Triclinic CrI2Br from first principles

CrI2Br was modelled from CrI3 (C2/m) by replacing 33.3% of the I by Br in an ordered pattern.

How was it computed?
r2SCAN+rVV10: meta-GGA DFT (our DFT code), gave the structure
HSE06: hybrid DFT (our DFT code), at the r2SCAN+rVV10 geometry

Computing times, on virtual CPUs of a shared AMD EPYC server
Method | k-points | One run
r2SCAN+rVV10 (our DFT code) | 5×5×4 | 3 min on 2 CPUs
r2SCAN (our DFT code) | 5×5×4 | 1.8 min on 2 CPUs
HSE06 (our DFT code) | 3×3×2 | 1.9 min on 2 CPUs
PBE0 (our DFT code) | 3×3×2 | 2 min on 2 CPUs
PBEsol+DMFT (w2dynamics) | 6×6×6 | not given
One run is the wall time to compute the 8-atom cell from scratch, at fixed geometry with those k-points, plus any analysis of its bands, orbitals and charges, which differs between methods. DMFT's k-points and times are for primitive cells, which can have fewer atoms, and one run covers its bands and all the iterations of its loop.

Spin-orbit coupling is left out of the properties listed below, though the crystal holds I. The formation energy's elemental references include the Br2 molecule and the I2 molecule. Bulk CrI2Br was computed with parallel spins. At its relaxed geometry under rVV10, the lower of two antiparallel starts ends within 15 meV per magnetic atom, so the true order is left open.

Where are the atoms?
The crystal is triclinic (P1). Its primitive cell in extended XYZ format, in Å:
8
Lattice="3.4148 -5.8063 -0.0513 3.3261 5.7556 0.0258 -2.192 0.0669 6.6047" pbc="T T T"
Cr 1.254 -3.839 6.56
Cr 1.136 3.902 6.617
Br 0.942 -0.029 1.381
Br -0.037 2.136 5.234
I 3.529 0.024 4.948
I 4.58 -2.081 1.594
I 4.556 1.962 1.552
I 0.043 -1.944 5.034

What does the calculation predict?
Method | Band gap (eV) | Formation energy (eV/atom) | Spin moment per atom (μB) | Volume per atom (Å³)
r2SCAN+rVV10 | 1.32 | −1.059 | 0.75 | 32.13
HSE06 | 1.99 | n/a | 0.75 | n/a

In r2SCAN+rVV10 the valence edge is mainly I p; the conduction edge is mainly Cr d and I p. PBE0 typically makes a semiconductor's gap 0.5 eV too wide. The hybrid PBE0 in our DFT code disagrees on the band gap, giving 2.70 eV. Local-orbital LDA in the program CP2K disagrees on the band gap, giving 0.80 eV. Dynamical mean-field theory (PBEsol+DMFT in w2dynamics; U = 5.7 eV and J = 0.7 eV on Cr d; a static U of 3 eV on Br p and 3 eV on I p) describes the paramagnet at 600 K. Such results depend on U and J, and a gap is typically 0.6 eV off. The paramagnet is an insulator, whose states are 40% Cr d just below the gap and 52% just above. It has a gap of about 1.4 eV and unscreened d moments of up to 3.3 μB.

What is known of its stability?
At 0 K, rVV10 in our DFT code finds no imaginary vibration at the zone centre. Its r2SCAN+rVV10 energy of mixing from CrI3 and CrBr3 in the C2/m structure is +11 meV/atom.